Computed properties of ScGe2NbO8 (I-4)

The starting structure is that of ZrGeO4 (I4_1/a), with Zr replaced by equal parts of Sc and Nb in one ordered arrangement.

Method
VASP relaxed the cell in PBEsol, with PBE PAW potentials (O, Sc_sv, Ge_d, Nb_sv), a 520 eV cutoff, Gaussian smearing of 0.02 eV. That geometry also served for the hybrid HSE03 (VASP) and r2SCAN (VASP). A copy was also relaxed with the machine-learned potential MACE-MPA-0.

Computing times, on virtual CPUs of a shared server
Method | k-points | One run
PBEsol (VASP) | 6×6×6 | 3.3 min on 1 CPU
r2SCAN (VASP) | 6×6×6 | 5.5 min on 2 CPUs
HSE03 (VASP) | 3×3×3 | 6.3 min on 4 CPUs
MACE-MPA-0 | n/a | under 1 s on 1 CPU
One run is the wall time to compute the 12-atom cell from scratch, at fixed geometry with those k-points, plus any analysis of its bands, orbitals and charges, which differs between methods.

Structure
data_ScGe2NbO8
_symmetry_space_group_name_H-M 'I-4'
_symmetry_Int_Tables_number 82
_cell_length_a 4.793
_cell_length_b 4.793
_cell_length_c 10.41
_cell_angle_alpha 90
_cell_angle_beta 90
_cell_angle_gamma 90
loop_
_atom_site_label
_atom_site_fract_x
_atom_site_fract_y
_atom_site_fract_z
O1 0.2321 0.1752 0.3368
O2 0.1873 0.273 0.0785
Sc1 0 0.5 0.25
Ge1 0.5 0 0.25
Ge2 0 0 0
Nb1 0 0 0.5

Sc has 8 O at 2.12 to 2.28 Å; Nb has 8 O at 2.02 to 2.20 Å; Ge has 4 O at 1.78 Å.

Stability
At 0 K, MACE-MPA-0 finds no imaginary vibration in a supercell of 48 atoms.

Properties
Property | Method and value
Band gap (eV) | PBEsol gives 2.96, HSE03 gives 4.18, r2SCAN gives 3.41
Formation energy (eV/atom) | PBEsol gives −2.450, MACE-MPA-0 gives −2.428
Volume per atom (Å³) | PBEsol gives 9.96, MACE-MPA-0 gives 10.40
Bulk modulus (GPa) | MACE-MPA-0 gives 195

In PBEsol the gap is nearly direct; the valence edge is mainly O p; the conduction edge is mainly Nb d.